Orthorhombic PbSi3C2Ge2 from first principles

This crystal was built from SnSi3C2Ge2 (Pmm2; itself made from SiGe by substitution) by replacing Sn by Pb.

Method
The geometry is from PBEsol (VASP, 520 eV cutoff) under symmetry constraints. Values from the machine-learned potential PET-MAD-S 1.6 follow a separate relaxation.

Computing times, on virtual CPUs of a shared server
Method | k-points | One run
PBEsol (VASP) | 11×9×3 | 3.1 min on 1 CPU
r2SCAN (VASP) | 11×9×3 | 6.9 min on 1 CPU
PET-MAD-S 1.6 | n/a | under 1 s on 1 CPU
One run is the wall time to compute the 8-atom cell from scratch, at fixed geometry with those k-points, plus any analysis of its bands, orbitals and charges, which differs between methods.

The cell's proportions changed by 45% as it relaxed. A machine-learned potential finds that this structure, once disturbed, distorts and gains at least 10 meV per atom. The density of states is a broadened average over interpolated bands, and can be 20% or more from the value at the Fermi level itself. The formation energy's elemental references include diamond-cubic C.

Structure
The crystal is orthorhombic (Pmm2). Its primitive cell in JSON:
{"lattice_angstrom": [[0.0, 0.0, 3.1176], [3.3178, 0.0, 0.0], [0.0, 13.7586, 0.0]], "species": ["C", "C", "Si", "Si", "Si", "Ge", "Ge", "Pb"], "fractional": [[0.0, 0.5, 0.195], [0.0, 0.5, 0.5895], [0.5, 0.5, 0.2594], [0.0, 0.0, 0.5199], [0.5, 0.5, 0.6715], [0.5, 0.0, 0.3874], [0.5, 0.0, 0.8076], [0.0, 0.0, 0.0697]]}

Properties
Property | PBEsol | PET-MAD-S 1.6
Formation energy (eV/atom) | 0.376 | 0.392
Volume per atom (Å³) | 17.79 | 18.20
Density of states at E_F (states/eV per atom) | 0.19 | n/a

It has no band gap in PBEsol.

Stability
At 0 K, PET-MAD-S 1.6 finds almost no stiffness against one strain. In PBEsol it is unstable against its elements.